Relaxed structures: Cu2HgSnTeSe3

In Cu2HgSnTeSe3, every Cu atom was replaced by Li, Ag or Au. Each began in the structure of Cu2HgSnTeSe3, and the atoms and the lattice relaxed within its symmetry.

Li2HgSnTeSe3 (Cm), relaxed in PBEsol:
{"group": "Cm", "cell": {"a": 8.606, "b": 8.43, "c": 7.314, "beta": 125.37}, "sites": [["Hg", "2a", 0.4922, 0.5, 0.9905], ["Li", "4b", 0.014, 0.273, 0.5161], ["Se", "2a", 0.3747, 0, 0.2457], ["Se", "4b", 0.3685, 0.24, 0.7297], ["Sn", "2a", 0.4882, 0, 0.9932], ["Te", "2a", 0.3798, 0.5, 0.2792]]}

Au2HgSnTeSe3 (Cm), unstable to distortion according to a learned potential, relaxed in PBEsol:
{"group": "Cm", "cell": {"a": 8.717, "b": 8.599, "c": 7.308, "beta": 125.12}, "sites": [["Au", "4b", 0.0413, 0.2719, 0.495], ["Hg", "2a", 0.4468, 0.5, 0.9791], ["Se", "2a", 0.3508, 0, 0.2504], ["Se", "4b", 0.3889, 0.2428, 0.7415], ["Sn", "2a", 0.4739, 0, 0.002], ["Te", "2a", 0.3682, 0.5, 0.2955]]}
